Relaxed structures: Zr2BiO2

Films of Zr2BiO2 with (101) faces were cut to different thicknesses. Each has the bulk's composition, and bare surfaces. Indices refer to the conventional cell of the ordered crystal (I4/mmm). The in-plane lattice was held at the bulk's, and all atoms relaxed.

The (101) surface of Zr2BiO2 (I4/mmm), 3.5 Å film, relaxed in r2SCAN (VASP):
5
Lattice="3.7636 0 0 -1.8818 6.0515 0 0 0 15.4687" pbc="T T F"
O 1.882 4.223 6.52
Zr 0 5.012 6.99
Bi 0 1.168 7.734
Zr 1.882 3.376 8.479
O 0 4.165 8.948

The (101) surface of Zr2BiO2 (I4/mmm), 3.5 Å film, relaxed in PBEsol (Quantum ESPRESSO):
5
Lattice="3.7332 0 0 -1.8666 6.0078 0 0 0 15.4687" pbc="T T F"
O 1.867 4.185 6.515
Zr 0 4.964 6.989
Bi 0 1.16 7.734
Zr 1.867 3.364 8.479
O 0 4.143 8.954

The (101) surface of Zr2BiO2 (I4/mmm), 7.1 Å film, relaxed in r2SCAN (VASP):
10
Lattice="3.7636 0 0 -1.8818 6.0515 0 0 0 19.0184" pbc="T T F"
O 1.882 4.184 6.701
Zr 0 4.964 6.925
Bi 0 1.282 7.531
O 0 4.337 8.799
Zr 1.882 3.255 9.095
Zr 1.882 0.25 9.923
O 1.882 5.219 10.219
Bi 0 2.223 11.488
Zr 1.882 4.592 12.094
O 0 5.372 12.317

The (101) surface of Zr2BiO2 (I4/mmm), 7.1 Å film, relaxed in PBEsol (Quantum ESPRESSO):
10
Lattice="3.7332 0 0 -1.8666 6.0078 0 0 0 19.0184" pbc="T T F"
O 1.867 4.139 6.713
Zr 0 4.91 6.95
Bi 0 1.277 7.542
O 0 4.293 8.83
Zr 1.867 3.242 9.099
Zr 1.867 0.237 9.92
O 1.867 5.195 10.189
Bi 0 2.202 11.476
Zr 1.867 4.577 12.068
O 0 5.348 12.306

The (101) surface of Zr2BiO2 (I4/mmm), 10.6 Å film, relaxed in r2SCAN (VASP):
15
Lattice="3.7636 0 0 -1.8818 6.0515 0 0 0 22.5682" pbc="T T F"
O 1.882 4.148 6.758
Zr 0 4.984 6.891
Bi 0 1.248 7.541
O 0 4.356 8.776
Zr 1.882 3.291 9.042
Zr 1.882 0.12 10.054
O 1.882 5.157 10.367
Bi 0 2.337 11.284
O 0 5.568 12.201
Zr 1.882 4.554 12.514
Zr 1.882 1.382 13.526
O 0 0.318 13.792
Bi 0 3.426 15.027
Zr 1.882 5.74 15.677
O 1.882 0.525 15.81

The (101) surface of Zr2BiO2 (I4/mmm), 10.6 Å film, relaxed in PBEsol (Quantum ESPRESSO):
15
Lattice="3.7332 0 0 -1.8666 6.0078 0 0 0 22.5682" pbc="T T F"
O 1.867 4.109 6.782
Zr 0 4.938 6.934
Bi 0 1.244 7.595
O 0 4.325 8.821
Zr 1.867 3.29 9.061
Zr 1.867 0.129 10.066
O 1.867 5.127 10.375
Bi 0 2.32 11.284
O 0 5.521 12.194
Zr 1.867 4.511 12.502
Zr 1.867 1.349 13.507
O 0 0.315 13.747
Bi 0 3.395 14.973
Zr 1.867 5.71 15.635
O 1.867 0.531 15.786
